Relaxed structures: HfNbCoSi2

Biaxial strain was applied to HfNbCoSi2 in the (010) plane. Positive strain is tensile. Indices refer to the conventional cell of the ordered crystal (C2/m). The atoms and the rest of the lattice relaxed, so that the only stress is the imposed one.

HfNbCoSi2 (C2/m), relaxed in PBEsol:
{"group": "C2/m", "cell": {"a": 9.568, "b": 3.807, "c": 9.147, "beta": 119.29}, "sites": [["Co", "4i", 0.2213, 0.5, 0.8738], ["Hf", "4i", 0.0067, 0, 0.1791], ["Nb", "4i", 0.1876, 0, 0.5981], ["Si", "4i", 0.0173, 0.5, 0.3812], ["Si", "4i", 0.146, 0.5, 0.0756]]}

HfNbCoSi2 (C2/m), relaxed in HSE06:
{"group": "C2/m", "cell": {"a": 9.615, "b": 3.809, "c": 9.163, "beta": 119.52}, "sites": [["Co", "4i", 0.2233, 0.5, 0.8788], ["Hf", "4i", 0.007, 0, 0.1798], ["Nb", "4i", 0.1887, 0, 0.5974], ["Si", "4i", 0.0146, 0.5, 0.3805], ["Si", "4i", 0.1466, 0.5, 0.0772]]}

HfNbCoSi2 (C2/m), -3% biaxial strain in the (010) plane, relaxed in r2SCAN:
{"group": "C2/m", "cell": {"a": 9.334, "b": 3.93, "c": 8.914, "beta": 119.38}, "sites": [["Co", "4i", 0.2248, 0.5, 0.874], ["Hf", "4i", 0.0057, 0, 0.1796], ["Nb", "4i", 0.1855, 0, 0.5939], ["Si", "4i", 0.0172, 0.5, 0.3794], ["Si", "4i", 0.1472, 0.5, 0.0771]]}

HfNbCoSi2 (C2/m), -3% biaxial strain in the (010) plane, relaxed in PBEsol:
{"group": "C2/m", "cell": {"a": 9.281, "b": 3.927, "c": 8.872, "beta": 119.29}, "sites": [["Co", "4i", 0.2243, 0.5, 0.8714], ["Hf", "4i", 0.0059, 0, 0.1797], ["Nb", "4i", 0.1844, 0, 0.5941], ["Si", "4i", 0.0194, 0.5, 0.3799], ["Si", "4i", 0.1477, 0.5, 0.0768]]}

HfNbCoSi2 (C2/m), -3% biaxial strain in the (010) plane, relaxed in HSE06:
{"group": "C2/m", "cell": {"a": 9.328, "b": 3.917, "c": 8.888, "beta": 119.52}, "sites": [["Co", "4i", 0.2256, 0.5, 0.8768], ["Hf", "4i", 0.0062, 0, 0.1803], ["Nb", "4i", 0.1862, 0, 0.5934], ["Si", "4i", 0.0161, 0.5, 0.3788], ["Si", "4i", 0.1474, 0.5, 0.0781]]}

HfNbCoSi2 (C2/m), -1.5% biaxial strain in the (010) plane, relaxed in r2SCAN:
{"group": "C2/m", "cell": {"a": 9.479, "b": 3.872, "c": 9.052, "beta": 119.38}, "sites": [["Co", "4i", 0.2234, 0.5, 0.8752], ["Hf", "4i", 0.0058, 0, 0.1791], ["Nb", "4i", 0.1871, 0, 0.5956], ["Si", "4i", 0.0161, 0.5, 0.38], ["Si", "4i", 0.1465, 0.5, 0.0767]]}

HfNbCoSi2 (C2/m), -1.5% biaxial strain in the (010) plane, relaxed in PBEsol:
{"group": "C2/m", "cell": {"a": 9.425, "b": 3.865, "c": 9.01, "beta": 119.29}, "sites": [["Co", "4i", 0.2227, 0.5, 0.873], ["Hf", "4i", 0.0061, 0, 0.1792], ["Nb", "4i", 0.1863, 0, 0.5959], ["Si", "4i", 0.0181, 0.5, 0.3804], ["Si", "4i", 0.1468, 0.5, 0.0765]]}

HfNbCoSi2 (C2/m), -1.5% biaxial strain in the (010) plane, relaxed in HSE06:
{"group": "C2/m", "cell": {"a": 9.473, "b": 3.861, "c": 9.026, "beta": 119.52}, "sites": [["Co", "4i", 0.2245, 0.5, 0.8779], ["Hf", "4i", 0.0064, 0, 0.1799], ["Nb", "4i", 0.1877, 0, 0.5953], ["Si", "4i", 0.0152, 0.5, 0.3796], ["Si", "4i", 0.147, 0.5, 0.0778]]}

HfNbCoSi2 (C2/m), +1.5% biaxial strain in the (010) plane, relaxed in r2SCAN:
{"group": "C2/m", "cell": {"a": 9.767, "b": 3.761, "c": 9.328, "beta": 119.38}, "sites": [["Co", "4i", 0.2208, 0.5, 0.8762], ["Hf", "4i", 0.0076, 0, 0.1794], ["Nb", "4i", 0.189, 0, 0.6004], ["Si", "4i", 0.0149, 0.5, 0.3819], ["Si", "4i", 0.145, 0.5, 0.0744]]}

HfNbCoSi2 (C2/m), +1.5% biaxial strain in the (010) plane, relaxed in PBEsol:
{"group": "C2/m", "cell": {"a": 9.712, "b": 3.748, "c": 9.284, "beta": 119.29}, "sites": [["Co", "4i", 0.2197, 0.5, 0.874], ["Hf", "4i", 0.0079, 0, 0.1795], ["Nb", "4i", 0.1886, 0, 0.6008], ["Si", "4i", 0.0168, 0.5, 0.3823], ["Si", "4i", 0.1451, 0.5, 0.0743]]}

HfNbCoSi2 (C2/m), +1.5% biaxial strain in the (010) plane, relaxed in HSE06:
{"group": "C2/m", "cell": {"a": 9.761, "b": 3.753, "c": 9.301, "beta": 119.52}, "sites": [["Co", "4i", 0.2225, 0.5, 0.88], ["Hf", "4i", 0.0086, 0, 0.1809], ["Nb", "4i", 0.1894, 0, 0.6009], ["Si", "4i", 0.0143, 0.5, 0.3819], ["Si", "4i", 0.1461, 0.5, 0.0759]]}

HfNbCoSi2 (C2/m), +3% biaxial strain in the (010) plane, relaxed in r2SCAN:
{"group": "C2/m", "cell": {"a": 9.912, "b": 3.704, "c": 9.466, "beta": 119.38}, "sites": [["Co", "4i", 0.2195, 0.5, 0.8764], ["Hf", "4i", 0.0092, 0, 0.1802], ["Nb", "4i", 0.1896, 0, 0.6035], ["Si", "4i", 0.0145, 0.5, 0.3831], ["Si", "4i", 0.1441, 0.5, 0.0727]]}

HfNbCoSi2 (C2/m), +3% biaxial strain in the (010) plane, relaxed in PBEsol:
{"group": "C2/m", "cell": {"a": 9.856, "b": 3.691, "c": 9.421, "beta": 119.29}, "sites": [["Co", "4i", 0.2181, 0.5, 0.8739], ["Hf", "4i", 0.0093, 0, 0.1801], ["Nb", "4i", 0.1894, 0, 0.6036], ["Si", "4i", 0.0164, 0.5, 0.3835], ["Si", "4i", 0.1441, 0.5, 0.0726]]}

HfNbCoSi2 (C2/m), +3% biaxial strain in the (010) plane, relaxed in HSE06:
{"group": "C2/m", "cell": {"a": 9.905, "b": 3.694, "c": 9.438, "beta": 119.52}, "sites": [["Co", "4i", 0.2213, 0.5, 0.8804], ["Hf", "4i", 0.0106, 0, 0.1821], ["Nb", "4i", 0.19, 0, 0.6049], ["Si", "4i", 0.0141, 0.5, 0.3834], ["Si", "4i", 0.1452, 0.5, 0.0738]]}

HfNbCoSi2 (C2/m), +3% biaxial strain in the (010) plane, other dimensions held, relaxed in r2SCAN:
{"group": "C2/m", "cell": {"a": 9.912, "b": 3.818, "c": 9.466, "beta": 119.38}, "sites": [["Co", "4i", 0.2212, 0.5, 0.8774], ["Hf", "4i", 0.0065, 0, 0.1785], ["Nb", "4i", 0.1886, 0, 0.5999], ["Si", "4i", 0.0145, 0.5, 0.3816], ["Si", "4i", 0.146, 0.5, 0.0752]]}

HfNbCoSi2 (C2/m), +3% biaxial strain in the (010) plane, other dimensions held, relaxed in PBEsol:
{"group": "C2/m", "cell": {"a": 9.856, "b": 3.807, "c": 9.421, "beta": 119.29}, "sites": [["Co", "4i", 0.22, 0.5, 0.8751], ["Hf", "4i", 0.0067, 0, 0.1785], ["Nb", "4i", 0.1881, 0, 0.6002], ["Si", "4i", 0.0165, 0.5, 0.382], ["Si", "4i", 0.1461, 0.5, 0.075]]}

HfNbCoSi2 (C2/m), +3% biaxial strain in the (010) plane, other dimensions held, relaxed in HSE06:
{"group": "C2/m", "cell": {"a": 9.905, "b": 3.809, "c": 9.438, "beta": 119.52}, "sites": [["Co", "4i", 0.223, 0.5, 0.8815], ["Hf", "4i", 0.0079, 0, 0.1803], ["Nb", "4i", 0.189, 0, 0.6008], ["Si", "4i", 0.0146, 0.5, 0.382], ["Si", "4i", 0.1469, 0.5, 0.0765]]}
